Relaxed structures: Zr6FeAl2

One point defect at a time was put into Zr6FeAl2: Fe-on-Zr antisite (13-fold site); Al-on-Zr antisite (14-fold site). The perfect cell has 27 atoms. Its lattice was held, and the atoms relaxed.

Zr6FeAl2 (P-62m), relaxed in PBEsol (our DFT code):
{"group": "P-62m", "cell": {"a": 7.861, "c": 3.277}, "sites": [["Al", "2d", "1/3", "2/3", 0.5], ["Fe", "1a", 0, 0, 0], ["Zr", "3f", 0, 0.3988, 0], ["Zr", "3g", 0, 0.7515, 0.5]]}

Zr6FeAl2 (P-62m), relaxed in LDA (CP2K):
{"group": "P-62m", "cell": {"a": 7.782, "c": 3.251}, "sites": [["Al", "2d", "1/3", "2/3", 0.5], ["Fe", "1a", 0, 0, 0], ["Zr", "3f", 0, 0.601, 0], ["Zr", "3g", 0, 0.2488, 0.5]]}

A neutral Fe-on-Zr antisite (13-fold site) in Zr6FeAl2 (P-62m), 27-atom cell, spin-polarized, relaxed in PBEsol (our DFT code):
{"group": "Amm2", "cell": {"a": 9.832, "b": 13.616, "c": 7.861}, "sites": [["Al", "4e", 0.5, 0.1673, 0.5], ["Al", "8f", 0.1523, 0.1602, 0.4976], ["Fe", "2a", 0, 0, 0.3829], ["Fe", "2a", 0, 0, 0.9995], ["Fe", "4c", 0.3316, 0, 0.0007], ["Zr", "2b", 0.5, 0, 0.75], ["Zr", "4c", 0.1643, 0, 0.7525], ["Zr", "4c", 0.3332, 0, 0.399], ["Zr", "4d", 0, 0.1955, 0.8078], ["Zr", "4e", 0.5, 0.1243, 0.1232], ["Zr", "8f", 0.1655, 0.1234, 0.128], ["Zr", "8f", 0.3261, 0.2005, 0.7997]]}

A neutral Al-on-Zr antisite (14-fold site) in Zr6FeAl2 (P-62m), 27-atom cell, relaxed in PBEsol (our DFT code) (doubtful: the result may have an error that comes from the set-up or the analysis):
{"group": "Amm2", "cell": {"a": 9.832, "b": 13.616, "c": 7.861}, "sites": [["Al", "2b", 0.5, 0, 0.7493], ["Al", "4e", 0.5, 0.1666, 0.4996], ["Al", "8f", 0.1703, 0.1677, 0.4995], ["Fe", "2a", 0, 0, 0.9978], ["Fe", "4c", 0.3332, 0, 0.0012], ["Zr", "2a", 0, 0, 0.4045], ["Zr", "4c", 0.166, 0, 0.7489], ["Zr", "4c", 0.3331, 0, 0.3979], ["Zr", "4d", 0, 0.1993, 0.8001], ["Zr", "4e", 0.5, 0.122, 0.1243], ["Zr", "8f", 0.1659, 0.1231, 0.1246], ["Zr", "8f", 0.3341, 0.1964, 0.8021]]}

A neutral Al-on-Zr antisite (14-fold site) in Zr6FeAl2 (P-62m), 27-atom cell, relaxed in LDA (CP2K) (doubtful: the result may have an error that comes from the set-up or the analysis):
{"group": "Amm2", "cell": {"a": 9.754, "b": 13.48, "c": 7.782}, "sites": [["Al", "2b", 0.5, 0, 0.2493], ["Al", "4e", 0.5, 0.1665, 0.5005], ["Al", "8f", 0.1708, 0.1676, 0.5004], ["Fe", "2a", 0, 0, 0.0026], ["Fe", "4c", 0.3322, 0, 0.9985], ["Zr", "2a", 0, 0, 0.5945], ["Zr", "4c", 0.1666, 0, 0.2514], ["Zr", "4c", 0.3334, 0, 0.6023], ["Zr", "4d", 0, 0.1996, 0.2003], ["Zr", "4e", 0.5, 0.122, 0.8767], ["Zr", "8f", 0.1656, 0.1234, 0.875], ["Zr", "8f", 0.3344, 0.1967, 0.1981]]}
